Relaxed structures: Au4InSnSb2

In Au4InSnSb2, a fraction x of the Sn atoms was replaced by Pb. Every composition used one cell of 16 atoms with 2 of these sites, and the atoms and the lattice relaxed.

Au4InSnSb2 (Fmmm), relaxed in r2SCAN:
{"group": "Fmmm", "cell": {"a": 7.989, "b": 8.083, "c": 11.432}, "sites": [["Au", "8e", 0.25, 0.25, 0], ["Au", "8i", 0, 0, 0.2492], ["In", "4a", 0, 0, 0], ["Sb", "8f", 0.25, 0.25, 0.25], ["Sn", "4b", 0, 0, 0.5]]}

Au4InSnSb2 (Fmmm), relaxed in PBEsol:
{"group": "Fmmm", "cell": {"a": 7.901, "b": 8.045, "c": 11.33}, "sites": [["Au", "8e", 0.25, 0.25, 0], ["Au", "8i", 0, 0, 0.2491], ["In", "4a", 0, 0, 0], ["Sb", "8f", 0.25, 0.25, 0.25], ["Sn", "4b", 0, 0, 0.5]]}

Au4InSnSb2 (Fmmm), relaxed in HSE06:
{"group": "Fmmm", "cell": {"a": 7.928, "b": 8.136, "c": 11.471}, "sites": [["Au", "8e", 0.25, 0.25, 0], ["Au", "8i", 0, 0, 0.2494], ["In", "4a", 0, 0, 0], ["Sb", "8f", 0.25, 0.25, 0.25], ["Sn", "4b", 0, 0, 0.5]]}

Au8In2SnPbSb4 (Cmmm), relaxed in PBEsol:
{"group": "Cmmm", "cell": {"a": 8.092, "b": 11.374, "c": 7.919}, "sites": [["Au", "4i", 0, 0.2497, 0], ["Au", "4j", 0, 0.2562, 0.5], ["Au", "8o", 0.2448, 0.5, 0.2441], ["In", "2a", 0, 0, 0], ["In", "2c", 0, 0.5, 0.5], ["Pb", "2d", 0, 0, 0.5], ["Sb", "8m", 0.25, 0.25, 0.2502], ["Sn", "2b", 0, 0.5, 0]]}

Au8In2SnPbSb4 (Cmmm), relaxed in HSE06:
{"group": "Cmmm", "cell": {"a": 8.156, "b": 11.505, "c": 7.983}, "sites": [["Au", "4i", 0, 0.2501, 0], ["Au", "4j", 0, 0.2561, 0.5], ["Au", "8o", 0.2445, 0.5, 0.2438], ["In", "2a", 0, 0, 0], ["In", "2c", 0, 0.5, 0.5], ["Pb", "2d", 0, 0, 0.5], ["Sb", "8m", 0.25, 0.25, 0.2503], ["Sn", "2b", 0, 0.5, 0]]}

Au4InPbSb2 (Fmmm), relaxed in r2SCAN:
{"group": "Fmmm", "cell": {"a": 8.024, "b": 8.193, "c": 11.523}, "sites": [["Au", "8e", 0.25, 0.25, 0], ["Au", "8i", 0, 0, 0.2444], ["In", "4a", 0, 0, 0], ["Pb", "4b", 0, 0, 0.5], ["Sb", "8f", 0.25, 0.25, 0.25]]}

Au4InPbSb2 (Fmmm), relaxed in PBEsol:
{"group": "Fmmm", "cell": {"a": 7.916, "b": 8.16, "c": 11.418}, "sites": [["Au", "8e", 0.25, 0.25, 0], ["Au", "8i", 0, 0, 0.2443], ["In", "4a", 0, 0, 0], ["Pb", "4b", 0, 0, 0.5], ["Sb", "8f", 0.25, 0.25, 0.25]]}

Au4InPbSb2 (Fmmm), relaxed in HSE06:
{"group": "Fmmm", "cell": {"a": 7.946, "b": 8.261, "c": 11.559}, "sites": [["Au", "8e", 0.25, 0.25, 0], ["Au", "8i", 0, 0, 0.2446], ["In", "4a", 0, 0, 0], ["Pb", "4b", 0, 0, 0.5], ["Sb", "8f", 0.25, 0.25, 0.25]]}
